Relaxed structures: TaW2Mo2

Films of TaW2Mo2 with (010) faces were cut to different thicknesses. Each has the bulk's composition, and bare surfaces. Indices refer to the conventional cell of the ordered crystal (Fmm2). The in-plane lattice was held at the bulk's, and all atoms relaxed.

The (010) surface of TaW2Mo2 (Fmm2), 4.5 Å film, relaxed in PBE (VASP):
10
Lattice="11.3943 0 0 -0.4479 3.1632 0 0 0 15.2703" pbc="T T F"
Ta -0.222 1.582 6.443
W 2.205 0.312 6.598
W 4.209 2.209 6.629
Mo 8.765 2.854 6.632
Mo 6.712 0.95 6.665
W 4.433 0.628 8.641
Mo 8.989 1.273 8.638
Mo 6.488 2.532 8.606
W 1.981 1.894 8.672
Ta 0.002 0 8.827

The (010) surface of TaW2Mo2 (Fmm2), 6.8 Å film, relaxed in PBE (VASP):
15
Lattice="11.3943 0 0 -0.4479 3.1632 0 0 0 17.5405" pbc="T T F"
Ta 11.162 1.58 6.412
W 2.277 0.322 6.584
Mo 6.695 0.948 6.616
W 4.262 2.217 6.605
Mo 8.668 2.841 6.592
W 4.472 0.633 8.77
Mo 8.936 1.265 8.77
W 2.006 1.897 8.77
Mo 6.493 2.533 8.77
Ta 10.931 3.161 8.77
Mo 6.695 0.948 10.925
W 4.262 2.217 10.935
Mo 8.668 2.841 10.949
W 2.277 0.322 10.957
Ta 11.162 1.58 11.128

The (010) surface of TaW2Mo2 (Fmm2), 9.1 Å film, relaxed in PBE (VASP):
20
Lattice="11.3943 0 0 -0.4479 3.1632 0 0 0 19.8108" pbc="T T F"
Ta 11.167 1.581 6.41
W 2.288 0.324 6.577
Mo 6.687 0.947 6.627
W 4.255 2.216 6.604
Mo 8.668 2.841 6.595
Ta 10.935 3.162 8.728
W 4.476 0.634 8.783
Mo 8.917 1.263 8.753
W 2.028 1.9 8.757
Mo 6.482 2.531 8.779
Mo 6.706 0.95 11.032
W 4.252 2.215 11.028
W 2.252 0.319 11.054
Ta 11.159 1.58 11.083
Mo 8.693 2.844 11.058
W 4.479 0.634 13.207
Mo 8.891 1.259 13.216
W 2.064 1.906 13.234
Mo 6.463 2.528 13.184
Ta 10.943 3.163 13.401
